Relaxed structures: SrZrO3

In SrZrO3, every Sr atom was replaced by Mg, Ba or Pb. Each began in the structure of SrZrO3, and the atoms and the lattice relaxed within its symmetry.

SrZrO3 (I4/mcm), unstable to distortion according to a learned potential, relaxed in PBE (GPAW):
{"group": "I4/mcm", "cell": {"a": 5.804, "c": 8.383}, "sites": [["O", "4a", 0, 0, 0.25], ["O", "8h", 0.194, 0.306, 0], ["Sr", "4b", 0, 0.5, 0.25], ["Zr", "4c", 0, 0, 0]]}

MgZrO3 (I4/mcm), unstable to distortion according to a learned potential, relaxed in PBE (GPAW):
{"group": "I4/mcm", "cell": {"a": 5.614, "c": 8.005}, "sites": [["Mg", "4b", 0, 0.5, 0.25], ["O", "4a", 0, 0, 0.25], ["O", "8h", 0.1601, 0.3399, 0], ["Zr", "4c", 0, 0, 0]]}

BaZrO3 (I4/mcm), relaxed in PBE (GPAW):
{"group": "I4/mcm", "cell": {"a": 5.974, "c": 8.449}, "sites": [["Ba", "4b", 0, 0.5, 0.25], ["O", "4a", 0, 0, 0.25], ["O", "8h", 0.2474, 0.2526, 0], ["Zr", "4c", 0, 0, 0]]}

PbZrO3 (I4/mcm), unstable to distortion according to a learned potential, relaxed in PBE (GPAW):
{"group": "I4/mcm", "cell": {"a": 5.839, "c": 8.415}, "sites": [["O", "4a", 0, 0, 0.25], ["O", "8h", 0.1977, 0.3023, 0], ["Pb", "4b", 0, 0.5, 0.25], ["Zr", "4c", 0, 0, 0]]}

BaZrO3 (I4/mcm), held on the lattice of SrZrO3, relaxed in PBE (GPAW):
{"group": "I4/mcm", "cell": {"a": 5.804, "c": 8.383}, "sites": [["Ba", "4b", 0, 0.5, 0.25], ["O", "4a", 0, 0, 0.25], ["O", "8h", 0.2222, 0.2778, 0], ["Zr", "4c", 0, 0, 0]]}
